Relaxed structures: Ta2Se3Te

In Ta2Se3Te, one Se atom in 18 (site 3 of 3) was replaced by Cl or As. All runs used one cell of 36 atoms, in which the atoms and the lattice relaxed.

Ta2Se3Te (P-6m2), relaxed in r2SCAN+D3(BJ) (VASP):
{"group": "P-6m2", "cell": {"a": 3.499, "c": 26.499}, "sites": [["Se", "2g", 0, 0, 0.1815], ["Se", "2g", 0, 0, 0.3057], ["Se", "2i", "2/3", "1/3", 0.0621], ["Ta", "1a", 0, 0, 0], ["Ta", "1b", 0, 0, 0.5], ["Ta", "2i", "2/3", "1/3", 0.2434], ["Te", "2i", "2/3", "1/3", 0.4288]]}

Ta2Se3Te (P-6m2), relaxed in rev-vdW-DF2 (VASP):
{"group": "P-6m2", "cell": {"a": 3.48, "c": 26.591}, "sites": [["Se", "2g", 0, 0, 0.1799], ["Se", "2g", 0, 0, 0.3058], ["Se", "2i", "2/3", "1/3", 0.063], ["Ta", "1a", 0, 0, 0], ["Ta", "1b", 0, 0, 0.5], ["Ta", "2i", "2/3", "1/3", 0.2428], ["Te", "2i", "2/3", "1/3", 0.4271]]}

Cl substituting for Se (site 3 of 3) in Ta2Se3Te (P-6m2), 1 in 18, relaxed in r2SCAN+D3(BJ) (VASP):
{"group": "P31m", "cell": {"a": 6.042, "c": 26.505}, "sites": [["Cl", "1a", 0, 0, 0.0593], ["Se", "1a", 0, 0, 0.9394], ["Se", "2b", "1/3", "2/3", 0.0625], ["Se", "2b", "1/3", "2/3", 0.9378], ["Se", "3c", 0, 0.6666, 0.3054], ["Se", "3c", 0, 0.6667, 0.6947], ["Se", "3c", 0, 0.6667, 0.8191], ["Se", "3c", 0, 0.6668, 0.181], ["Ta", "1a", 0, 0, 0.2431], ["Ta", "1a", 0, 0, 0.757], ["Ta", "2b", "1/3", "2/3", 0.2431], ["Ta", "2b", "1/3", "2/3", 0.757], ["Ta", "3c", 0, 0.6622, 0.9998], ["Ta", "3c", 0, 0.6667, 0.5], ["Te", "1a", 0, 0, 0.4286], ["Te", "1a", 0, 0, 0.5715], ["Te", "2b", "1/3", "2/3", 0.4286], ["Te", "2b", "1/3", "2/3", 0.5715]]}

Cl substituting for Se (site 3 of 3) in Ta2Se3Te (P-6m2), 1 in 18, relaxed in rev-vdW-DF2 (VASP):
{"group": "P31m", "cell": {"a": 6.008, "c": 26.623}, "sites": [["Cl", "1a", 0, 0, 0.0592], ["Se", "1a", 0, 0, 0.9381], ["Se", "2b", "1/3", "2/3", 0.0632], ["Se", "2b", "1/3", "2/3", 0.937], ["Se", "3c", 0, 0.6666, 0.3058], ["Se", "3c", 0, 0.6666, 0.6944], ["Se", "3c", 0, 0.6667, 0.8204], ["Se", "3c", 0, 0.6667, 0.1797], ["Ta", "1a", 0, 0, 0.2427], ["Ta", "1a", 0, 0, 0.7574], ["Ta", "2b", "1/3", "2/3", 0.2428], ["Ta", "2b", "1/3", "2/3", 0.7574], ["Ta", "3c", 0, 0.6631, 0.9997], ["Ta", "3c", 0, 0.6679, 0.5002], ["Te", "1a", 0, 0, 0.4268], ["Te", "1a", 0, 0, 0.5735], ["Te", "2b", "1/3", "2/3", 0.4272], ["Te", "2b", "1/3", "2/3", 0.5731]]}

As substituting for Se (site 3 of 3) in Ta2Se3Te (P-6m2), 1 in 18, relaxed in r2SCAN+D3(BJ) (VASP):
{"group": "P31m", "cell": {"a": 6.068, "c": 26.416}, "sites": [["As", "1a", 0, 0, 0.0613], ["Se", "1a", 0, 0, 0.938], ["Se", "2b", "1/3", "2/3", 0.0636], ["Se", "2b", "1/3", "2/3", 0.9385], ["Se", "3c", 0, 0.6666, 0.6944], ["Se", "3c", 0, 0.6667, 0.3047], ["Se", "3c", 0, 0.6669, 0.8188], ["Se", "3c", 0, 0.667, 0.1804], ["Ta", "1a", 0, 0, 0.2425], ["Ta", "1a", 0, 0, 0.7567], ["Ta", "2b", "1/3", "2/3", 0.2423], ["Ta", "2b", "1/3", "2/3", 0.7569], ["Ta", "3c", 0, 0.6664, 0.0019], ["Ta", "3c", 0, 0.6666, 0.4998], ["Te", "1a", 0, 0, 0.4284], ["Te", "1a", 0, 0, 0.5711], ["Te", "2b", "1/3", "2/3", 0.4284], ["Te", "2b", "1/3", "2/3", 0.5711]]}

As substituting for Se (site 3 of 3) in Ta2Se3Te (P-6m2), 1 in 18, relaxed in rev-vdW-DF2 (VASP):
{"group": "P31m", "cell": {"a": 6.039, "c": 26.448}, "sites": [["As", "1a", 0, 0, 0.0623], ["Se", "1a", 0, 0, 0.9374], ["Se", "2b", "1/3", "2/3", 0.0645], ["Se", "2b", "1/3", "2/3", 0.9373], ["Se", "3c", 0, 0.6665, 0.694], ["Se", "3c", 0, 0.6666, 0.3051], ["Se", "3c", 0, 0.6671, 0.1788], ["Se", "3c", 0, 0.6671, 0.8204], ["Ta", "1a", 0, 0, 0.2421], ["Ta", "1a", 0, 0, 0.7571], ["Ta", "2b", "1/3", "2/3", 0.2418], ["Ta", "2b", "1/3", "2/3", 0.7574], ["Ta", "3c", 0, 0.665, 0.0017], ["Ta", "3c", 0, 0.6666, 0.4999], ["Te", "1a", 0, 0, 0.4268], ["Te", "1a", 0, 0, 0.5729], ["Te", "2b", "1/3", "2/3", 0.4268], ["Te", "2b", "1/3", "2/3", 0.5729]]}
